Relaxed structures: Cu3AsS4

Biaxial strain was applied to Cu3AsS4 in the (111) plane. Positive strain is tensile. The atoms and the rest of the lattice relaxed, so that the only stress is the imposed one.

Cu3AsS4 (P-43m), relaxed in mBEEF (VASP):
{"group": "P-43m", "cell": {"a": 5.283}, "sites": [["As", "1a", 0, 0, 0], ["Cu", "3c", 0, 0.5, 0.5], ["S", "4e", 0.2489, 0.2489, 0.2489]]}

Cu3AsS4 (P-43m), relaxed in HSE12 (our DFT code):
{"group": "P-43m", "cell": {"a": 5.281}, "sites": [["As", "1a", 0, 0, 0], ["Cu", "3c", 0, 0.5, 0.5], ["S", "4e", 0.2418, 0.2418, 0.2418]]}

Cu3AsS4 (P-43m), +1% biaxial strain in the (111) plane, relaxed in r2SCAN+SOC (our DFT code):
{"group": "R3m", "cell": {"a": 7.51, "c": 9.04}, "sites": [["As", "3a", 0, 0, 0.0012], ["Cu", "9b", 0.167, 0.334, 0.3343], ["S", "3a", 0, 0, 0.7474], ["S", "9b", 0.1689, 0.3378, 0.0829]]}

Cu3AsS4 (P-43m), +1% biaxial strain in the (111) plane, relaxed in mBEEF (VASP):
{"group": "R3m", "cell": {"a": 7.547, "c": 9.094}, "sites": [["As", "3a", 0, 0, 0.0013], ["Cu", "9b", 0, 0.5, 0.0002], ["S", "3a", 0, 0, 0.7515], ["S", "9b", 0.0013, 0.5006, 0.7488]]}

Cu3AsS4 (P-43m), +1% biaxial strain in the (111) plane, relaxed in HSE06 (our DFT code):
{"group": "R3m", "cell": {"a": 7.545, "c": 9.084}, "sites": [["As", "3a", 0, 0, 0.0007], ["Cu", "9b", 0.1672, 0.3343, 0.3345], ["S", "3a", 0, 0, 0.7559], ["S", "9b", 0.0101, 0.5051, 0.7466]]}

Cu3AsS4 (P-43m), +2% biaxial strain in the (111) plane, relaxed in r2SCAN+SOC (our DFT code):
{"group": "R3m", "cell": {"a": 7.585, "c": 8.972}, "sites": [["As", "3a", 0, 0, 0.0027], ["Cu", "9b", 0.1673, 0.3346, 0.335], ["S", "3a", 0, 0, 0.7478], ["S", "9b", 0.1696, 0.3392, 0.0815]]}

Cu3AsS4 (P-43m), +2% biaxial strain in the (111) plane, relaxed in HSE06 (our DFT code):
{"group": "R3m", "cell": {"a": 7.619, "c": 9.032}, "sites": [["As", "3a", 0, 0, 0.0009], ["Cu", "9b", 0.1676, 0.3352, 0.3356], ["S", "3a", 0, 0, 0.7543], ["S", "9b", 0.0116, 0.5058, 0.746]]}

Cu3AsS4 (P-43m), +3% biaxial strain in the (111) plane, relaxed in r2SCAN (our DFT code):
{"group": "R3m", "cell": {"a": 7.66, "c": 8.905}, "sites": [["As", "3a", 0, 0, 0.0046], ["Cu", "9b", 0.1675, 0.335, 0.3356], ["S", "3a", 0, 0, 0.7488], ["S", "9b", 0.1704, 0.3409, 0.08]]}

Cu3AsS4 (P-43m), +3% biaxial strain in the (111) plane, relaxed in PBEsol (our DFT code):
{"group": "R3m", "cell": {"a": 7.615, "c": 8.815}, "sites": [["As", "3a", 0, 0, 0.0063], ["Cu", "9b", 0.1678, 0.3357, 0.3356], ["S", "3a", 0, 0, 0.7463], ["S", "9b", 0.1736, 0.3472, 0.0802]]}

Cu3AsS4 (P-43m), +3% biaxial strain in the (111) plane, relaxed in r2SCAN+SOC (our DFT code):
{"group": "R3m", "cell": {"a": 7.659, "c": 8.903}, "sites": [["As", "3a", 0, 0, 0.0046], ["Cu", "9b", 0.1675, 0.3349, 0.3356], ["S", "3a", 0, 0, 0.7485], ["S", "9b", 0.1706, 0.3412, 0.08]]}

Cu3AsS4 (P-43m), +3% biaxial strain in the (111) plane, relaxed in mBEEF (VASP):
{"group": "R3m", "cell": {"a": 7.696, "c": 8.976}, "sites": [["As", "3a", 0, 0, 0.0048], ["Cu", "9b", 0.1669, 0.3338, 0.3338], ["S", "3a", 0, 0, 0.7529], ["S", "9b", 0.1671, 0.3342, 0.0803]]}

Cu3AsS4 (P-43m), +3% biaxial strain in the (111) plane, relaxed in HSE06 (our DFT code):
{"group": "R3m", "cell": {"a": 7.694, "c": 8.977}, "sites": [["As", "3a", 0, 0, 0.0019], ["Cu", "9b", 0.1684, 0.3367, 0.3363], ["S", "3a", 0, 0, 0.7534], ["S", "9b", 0.013, 0.5065, 0.7452]]}

Cu3AsS4 (P-43m), +3% biaxial strain in the (111) plane, relaxed in HSE12 (our DFT code):
{"group": "R3m", "cell": {"a": 7.692, "c": 8.976}, "sites": [["As", "3a", 0, 0, 0.0018], ["Cu", "9b", 0.1684, 0.3368, 0.3364], ["S", "3a", 0, 0, 0.7546], ["S", "9b", 0.0154, 0.5077, 0.7448]]}

Cu3AsS4 (P-43m), +3% biaxial strain in the (111) plane, other dimensions held, relaxed in r2SCAN (our DFT code):
{"group": "R3m", "cell": {"a": 7.66, "c": 9.108}, "sites": [["As", "3a", 0, 0, 0.0022], ["Cu", "9b", 0.167, 0.334, 0.3344], ["S", "3a", 0, 0, 0.7485], ["S", "9b", 0.1697, 0.3394, 0.082]]}

Cu3AsS4 (P-43m), +3% biaxial strain in the (111) plane, other dimensions held, relaxed in PBEsol (our DFT code):
{"group": "R3m", "cell": {"a": 7.615, "c": 9.055}, "sites": [["As", "3a", 0, 0, 0.0025], ["Cu", "9b", 0.1671, 0.3341, 0.3344], ["S", "3a", 0, 0, 0.7449], ["S", "9b", 0.1723, 0.3447, 0.0831]]}

Cu3AsS4 (P-43m), +3% biaxial strain in the (111) plane, other dimensions held, relaxed in r2SCAN+SOC (our DFT code):
{"group": "R3m", "cell": {"a": 7.659, "c": 9.107}, "sites": [["As", "3a", 0, 0, 0.0021], ["Cu", "9b", 0.1669, 0.3339, 0.3345], ["S", "3a", 0, 0, 0.7483], ["S", "9b", 0.1697, 0.3394, 0.0821]]}

Cu3AsS4 (P-43m), +3% biaxial strain in the (111) plane, other dimensions held, relaxed in mBEEF (VASP):
{"group": "R3m", "cell": {"a": 7.696, "c": 9.151}, "sites": [["As", "3a", 0, 0, 0.0029], ["Cu", "9b", 0.1668, 0.3336, 0.3333], ["S", "3a", 0, 0, 0.7532], ["S", "9b", 0.0003, 0.5001, 0.748]]}

Cu3AsS4 (P-43m), +3% biaxial strain in the (111) plane, other dimensions held, relaxed in HSE06 (our DFT code):
{"group": "R3m", "cell": {"a": 7.694, "c": 9.149}, "sites": [["As", "3a", 0, 0, 0.0012], ["Cu", "9b", 0.1679, 0.3357, 0.335], ["S", "3a", 0, 0, 0.7561], ["S", "9b", 0.0134, 0.5067, 0.746]]}
